Relaxed structures: SrTa2O6

Biaxial strain was applied to SrTa2O6 in the (001) plane. Positive strain is tensile. Indices refer to the conventional cell of the ordered crystal (P4/mmm). The atoms and the rest of the lattice relaxed, so that the only stress is the imposed one.

SrTa2O6 (P4/mmm), relaxed in HSE06 (VASP):
{"group": "P4/mmm", "cell": {"a": 3.929, "c": 7.957}, "sites": [["O", "1c", 0.5, 0.5, 0], ["O", "1d", 0.5, 0.5, 0.5], ["O", "4i", 0, 0.5, 0.2338], ["Sr", "1a", 0, 0, 0], ["Ta", "2h", 0.5, 0.5, 0.2605]]}

SrTa2O6 (P4/mmm), relaxed in TPSS (VASP):
{"group": "P4/mmm", "cell": {"a": 3.962, "c": 8.01}, "sites": [["O", "1c", 0.5, 0.5, 0], ["O", "1d", 0.5, 0.5, 0.5], ["O", "4i", 0, 0.5, 0.2332], ["Sr", "1a", 0, 0, 0], ["Ta", "2h", 0.5, 0.5, 0.2598]]}

SrTa2O6 (P4/mmm), -1% biaxial strain in the (001) plane, relaxed in HSE06 (VASP):
{"group": "P4/mmm", "cell": {"a": 3.89, "c": 8.003}, "sites": [["O", "1c", 0.5, 0.5, 0], ["O", "1d", 0.5, 0.5, 0.5], ["O", "4i", 0, 0.5, 0.2338], ["Sr", "1a", 0, 0, 0], ["Ta", "2h", 0.5, 0.5, 0.2617]]}

SrTa2O6 (P4/mmm), -1% biaxial strain in the (001) plane, relaxed in PBEsol (VASP):
{"group": "P4/mmm", "cell": {"a": 3.895, "c": 8.002}, "sites": [["O", "1c", 0.5, 0.5, 0], ["O", "1d", 0.5, 0.5, 0.5], ["O", "4i", 0, 0.5, 0.2325], ["Sr", "1a", 0, 0, 0], ["Ta", "2h", 0.5, 0.5, 0.2608]]}

SrTa2O6 (P4/mmm), -1% biaxial strain in the (001) plane, relaxed in r2SCAN (VASP):
{"group": "P4/mmm", "cell": {"a": 3.9, "c": 8.027}, "sites": [["O", "1c", 0.5, 0.5, 0], ["O", "1d", 0.5, 0.5, 0.5], ["O", "4i", 0, 0.5, 0.2334], ["Sr", "1a", 0, 0, 0], ["Ta", "2h", 0.5, 0.5, 0.2617]]}

SrTa2O6 (P4/mmm), +1% biaxial strain in the (001) plane, relaxed in HSE06 (VASP):
{"group": "P4/mmm", "cell": {"a": 3.968, "c": 7.917}, "sites": [["O", "1c", 0.5, 0.5, 0], ["O", "1d", 0.5, 0.5, 0.5], ["O", "4i", 0, 0.5, 0.2337], ["Sr", "1a", 0, 0, 0], ["Ta", "2h", 0.5, 0.5, 0.2593]]}

SrTa2O6 (P4/mmm), +1% biaxial strain in the (001) plane, relaxed in PBEsol (VASP):
{"group": "P4/mmm", "cell": {"a": 3.974, "c": 7.92}, "sites": [["O", "1c", 0.5, 0.5, 0], ["O", "1d", 0.5, 0.5, 0.5], ["O", "4i", 0, 0.5, 0.2326], ["Sr", "1a", 0, 0, 0], ["Ta", "2h", 0.5, 0.5, 0.2585]]}

SrTa2O6 (P4/mmm), +1% biaxial strain in the (001) plane, relaxed in r2SCAN (VASP):
{"group": "P4/mmm", "cell": {"a": 3.978, "c": 7.94}, "sites": [["O", "1c", 0.5, 0.5, 0], ["O", "1d", 0.5, 0.5, 0.5], ["O", "4i", 0, 0.5, 0.2333], ["Sr", "1a", 0, 0, 0], ["Ta", "2h", 0.5, 0.5, 0.2593]]}

SrTa2O6 (P4/mmm), +2% biaxial strain in the (001) plane, relaxed in HSE06 (VASP):
{"group": "P4/mmm", "cell": {"a": 4.007, "c": 7.881}, "sites": [["O", "1c", 0.5, 0.5, 0], ["O", "1d", 0.5, 0.5, 0.5], ["O", "4i", 0, 0.5, 0.2334], ["Sr", "1a", 0, 0, 0], ["Ta", "2h", 0.5, 0.5, 0.2583]]}

SrTa2O6 (P4/mmm), +2% biaxial strain in the (001) plane, relaxed in PBEsol (VASP):
{"group": "P4/mmm", "cell": {"a": 4.013, "c": 7.886}, "sites": [["O", "1c", 0.5, 0.5, 0], ["O", "1d", 0.5, 0.5, 0.5], ["O", "4i", 0, 0.5, 0.2325], ["Sr", "1a", 0, 0, 0], ["Ta", "2h", 0.5, 0.5, 0.2575]]}

SrTa2O6 (P4/mmm), +2% biaxial strain in the (001) plane, relaxed in r2SCAN (VASP):
{"group": "P4/mmm", "cell": {"a": 4.018, "c": 7.904}, "sites": [["O", "1c", 0.5, 0.5, 0], ["O", "1d", 0.5, 0.5, 0.5], ["O", "4i", 0, 0.5, 0.2331], ["Sr", "1a", 0, 0, 0], ["Ta", "2h", 0.5, 0.5, 0.2583]]}

SrTa2O6 (P4/mmm), +2% biaxial strain in the (001) plane, relaxed in TPSS (VASP):
{"group": "P4/mmm", "cell": {"a": 4.041, "c": 7.939}, "sites": [["O", "1c", 0.5, 0.5, 0], ["O", "1d", 0.5, 0.5, 0.5], ["O", "4i", 0, 0.5, 0.2329], ["Sr", "1a", 0, 0, 0], ["Ta", "2h", 0.5, 0.5, 0.2578]]}

SrTa2O6 (P4/mmm), +2% biaxial strain in the (001) plane, other dimensions held, relaxed in HSE06 (VASP):
{"group": "P4/mmm", "cell": {"a": 4.007, "c": 7.957}, "sites": [["O", "1c", 0.5, 0.5, 0], ["O", "1d", 0.5, 0.5, 0.5], ["O", "4i", 0, 0.5, 0.2339], ["Sr", "1a", 0, 0, 0], ["Ta", "2h", 0.5, 0.5, 0.2591]]}

SrTa2O6 (P4/mmm), +2% biaxial strain in the (001) plane, other dimensions held, relaxed in PBEsol (VASP):
{"group": "P4/mmm", "cell": {"a": 4.013, "c": 7.958}, "sites": [["O", "1c", 0.5, 0.5, 0], ["O", "1d", 0.5, 0.5, 0.5], ["O", "4i", 0, 0.5, 0.2329], ["Sr", "1a", 0, 0, 0], ["Ta", "2h", 0.5, 0.5, 0.2582]]}

SrTa2O6 (P4/mmm), +2% biaxial strain in the (001) plane, other dimensions held, relaxed in r2SCAN (VASP):
{"group": "P4/mmm", "cell": {"a": 4.018, "c": 7.981}, "sites": [["O", "1c", 0.5, 0.5, 0], ["O", "1d", 0.5, 0.5, 0.5], ["O", "4i", 0, 0.5, 0.2335], ["Sr", "1a", 0, 0, 0], ["Ta", "2h", 0.5, 0.5, 0.2591]]}
